Computed properties of Ba3In2Sb4 (C2/m)

Ba3In2Sb4 was derived from Ba3Cd2Sb4 (C2/m) by replacing Cd by In.

How was it computed?
PBE: plane-wave DFT (VASP), gave the structure
SevenNet-0: machine-learned potential, relaxed for itself

Computing times, on virtual CPUs of a shared server
Method | k-points | One run
PBE (VASP) | 7×5×7 | 3.7 min on 6 CPUs
SevenNet-0 | n/a | under 1 s on 1 CPU
One run is the wall time to compute the 9-atom cell from scratch, at fixed geometry with those k-points, plus any analysis of its bands, orbitals and charges, which differs between methods.

The density of states is a broadened average over interpolated bands, and can be 20% or more from the value at the Fermi level itself.

Where are the atoms?
{"space_group": "C2/m (No. 12)", "abc_angstrom": [17.819, 4.86, 8.274], "angles": [90, 108.62, 90], "sites": [["In", "4i", 0.3329, 0, 0.013], ["Sb", "4i", 0.4818, 0, 0.2996], ["Sb", "4i", 0.2145, 0, 0.2079], ["Ba", "4i", 0.1324, 0, 0.5607], ["Ba", "2a", 0, 0, 0]]}

What is known of its stability?
At 0 K, SevenNet-0 finds no imaginary vibration in a supercell of 36 atoms.

What does the calculation predict?
Method | Formation energy (eV/atom) | Volume per atom (Å³) | Bulk modulus (GPa) | Density of states within 0.4 eV of E_F (states/eV per atom)
PBE | −0.734 | 37.72 | n/a | 0.23
SevenNet-0 | −0.795 | 37.09 | 23 | n/a

It has no band gap in PBE.